Relaxed structures: Bi2Sb2SeTe5

In Bi2Sb2SeTe5, every Bi atom was replaced by Sc, As or In. Each began in the structure of Bi2Sb2SeTe5, and the atoms and the lattice relaxed within its symmetry.

Bi2Sb2SeTe5 (Cm), unstable to distortion according to a learned potential, relaxed in PBE+D3(BJ) (VASP):
{"group": "Cm", "cell": {"a": 15.341, "b": 4.225, "c": 9.545, "beta": 93.73}, "sites": [["Bi", "2a", 0.228, 0, 0.2104], ["Bi", "2a", 0.4753, 0.5, 0.2033], ["Sb", "2a", 0.0166, 0, 0.7817], ["Sb", "2a", 0.2687, 0.5, 0.795], ["Se", "2a", 0.4391, 0, 0.6389], ["Te", "2a", 0.0736, 0.5, 0.3714], ["Te", "2a", 0.1342, 0.5, 0.9893], ["Te", "2a", 0.1716, 0, 0.6222], ["Te", "2a", 0.3296, 0.5, 0.3907], ["Te", "2a", 0.3634, 0, 0.997]]}

Sc2Sb2SeTe5 (Cm), relaxed in PBE+D3(BJ) (VASP):
{"group": "Cm", "cell": {"a": 14.561, "b": 3.982, "c": 9.305, "beta": 91.14}, "sites": [["Sb", "2a", 0.0107, 0, 0.788], ["Sb", "2a", 0.2752, 0.5, 0.7892], ["Sc", "2a", 0.216, 0, 0.2582], ["Sc", "2a", 0.4867, 0.5, 0.1375], ["Se", "2a", 0.4359, 0, 0.6366], ["Te", "2a", 0.0629, 0.5, 0.3438], ["Te", "2a", 0.1397, 0.5, 0.0292], ["Te", "2a", 0.1763, 0, 0.6171], ["Te", "2a", 0.3404, 0.5, 0.3699], ["Te", "2a", 0.3561, 0, 0.0305]]}

As2Sb2SeTe5 (Cm), unstable to distortion according to a learned potential, relaxed in PBE+D3(BJ) (VASP):
{"group": "Cm", "cell": {"a": 14.698, "b": 4.093, "c": 9.408, "beta": 95.07}, "sites": [["As", "2a", 0.237, 0, 0.1911], ["As", "2a", 0.4759, 0.5, 0.2216], ["Sb", "2a", 0.0155, 0, 0.7826], ["Sb", "2a", 0.2726, 0.5, 0.8053], ["Se", "2a", 0.4291, 0, 0.6338], ["Te", "2a", 0.0687, 0.5, 0.3656], ["Te", "2a", 0.1354, 0.5, 0.0041], ["Te", "2a", 0.1713, 0, 0.6163], ["Te", "2a", 0.3253, 0.5, 0.3647], ["Te", "2a", 0.3693, 0, 0.015]]}

In2Sb2SeTe5 (Cm), unstable to distortion according to a learned potential, relaxed in PBE+D3(BJ) (VASP):
{"group": "Cm", "cell": {"a": 15.56, "b": 4.137, "c": 9.445, "beta": 98.56}, "sites": [["In", "2a", 0.2489, 0, 0.1835], ["In", "2a", 0.4561, 0.5, 0.2405], ["Sb", "2a", 0.0148, 0, 0.7766], ["Sb", "2a", 0.2662, 0.5, 0.8009], ["Se", "2a", 0.4331, 0, 0.6273], ["Te", "2a", 0.0746, 0.5, 0.3429], ["Te", "2a", 0.1447, 0.5, 0.0055], ["Te", "2a", 0.1637, 0, 0.621], ["Te", "2a", 0.3102, 0.5, 0.3932], ["Te", "2a", 0.3876, 0, 0.0084]]}

In2Sb2SeTe5 (Cm), held on the lattice of Bi2Sb2SeTe5, relaxed in PBE+D3(BJ) (VASP):
{"group": "Cm", "cell": {"a": 15.341, "b": 4.224, "c": 9.547, "beta": 93.73}, "sites": [["In", "2a", 0.2434, 0, 0.184], ["In", "2a", 0.4503, 0.5, 0.2267], ["Sb", "2a", 0.0184, 0, 0.7858], ["Sb", "2a", 0.2731, 0.5, 0.8014], ["Se", "2a", 0.4506, 0, 0.6357], ["Te", "2a", 0.0609, 0.5, 0.3328], ["Te", "2a", 0.1431, 0.5, 0.0151], ["Te", "2a", 0.1761, 0, 0.6329], ["Te", "2a", 0.2995, 0.5, 0.3857], ["Te", "2a", 0.3846, 0, 0.9998]]}
